Relaxed structures: NaBi2

In NaBi2, every Bi atom was replaced by As or Sb. Each began in the structure of NaBi2, and the atoms and the lattice relaxed within its symmetry.

NaBi2 (Fd-3m), relaxed in r2SCAN (our DFT code):
{"group": "Fd-3m", "origin": 2, "cell": {"a": 9.361}, "sites": [["Bi", "16c", 0, 0, 0], ["Na", "8b", 0.125, 0.125, 0.625]]}

NaBi2 (Fd-3m), relaxed in PBEsol (VASP):
{"group": "Fd-3m", "origin": 2, "cell": {"a": 9.275}, "sites": [["Bi", "16c", 0, 0, 0], ["Na", "8b", 0.125, 0.125, 0.625]]}

NaBi2 (Fd-3m), relaxed in PBEsol+D3(BJ) (our DFT code):
{"group": "Fd-3m", "origin": 2, "cell": {"a": 9.124}, "sites": [["Bi", "16c", 0, 0, 0], ["Na", "8b", 0.125, 0.125, 0.625]]}

NaAs2 (Fd-3m), relaxed in r2SCAN (our DFT code):
{"group": "Fd-3m", "origin": 2, "cell": {"a": 8.021}, "sites": [["As", "16c", 0, 0, 0], ["Na", "8b", 0.125, 0.125, 0.625]]}

NaAs2 (Fd-3m), relaxed in PBEsol (VASP):
{"group": "Fd-3m", "origin": 2, "cell": {"a": 7.983}, "sites": [["As", "16c", 0, 0, 0], ["Na", "8b", 0.125, 0.125, 0.625]]}

NaAs2 (Fd-3m), relaxed in PBEsol+D3(BJ) (our DFT code):
{"group": "Fd-3m", "origin": 2, "cell": {"a": 7.849}, "sites": [["As", "16c", 0, 0, 0], ["Na", "8b", 0.125, 0.125, 0.625]]}

NaSb2 (Fd-3m), relaxed in r2SCAN (our DFT code):
{"group": "Fd-3m", "origin": 2, "cell": {"a": 8.977}, "sites": [["Na", "8b", 0.125, 0.125, 0.625], ["Sb", "16c", 0, 0, 0]]}

NaSb2 (Fd-3m), relaxed in PBEsol (VASP):
{"group": "Fd-3m", "origin": 2, "cell": {"a": 8.907}, "sites": [["Na", "8b", 0.125, 0.125, 0.625], ["Sb", "16c", 0, 0, 0]]}

NaSb2 (Fd-3m), relaxed in PBEsol+D3(BJ) (our DFT code):
{"group": "Fd-3m", "origin": 2, "cell": {"a": 8.755}, "sites": [["Na", "8b", 0.125, 0.125, 0.625], ["Sb", "16c", 0, 0, 0]]}

NaSb2 (Fd-3m), held on the lattice of NaBi2, relaxed in r2SCAN (our DFT code):
{"group": "Fd-3m", "origin": 2, "cell": {"a": 9.361}, "sites": [["Na", "8b", 0.125, 0.125, 0.625], ["Sb", "16c", 0, 0, 0]]}

NaSb2 (Fd-3m), held on the lattice of NaBi2, relaxed in PBEsol (VASP):
{"group": "Fd-3m", "origin": 2, "cell": {"a": 9.275}, "sites": [["Na", "8b", 0.125, 0.125, 0.625], ["Sb", "16c", 0, 0, 0]]}

NaSb2 (Fd-3m), held on the lattice of NaBi2, relaxed in PBEsol+D3(BJ) (our DFT code):
{"group": "Fd-3m", "origin": 2, "cell": {"a": 9.126}, "sites": [["Na", "8b", 0.125, 0.125, 0.625], ["Sb", "16c", 0, 0, 0]]}
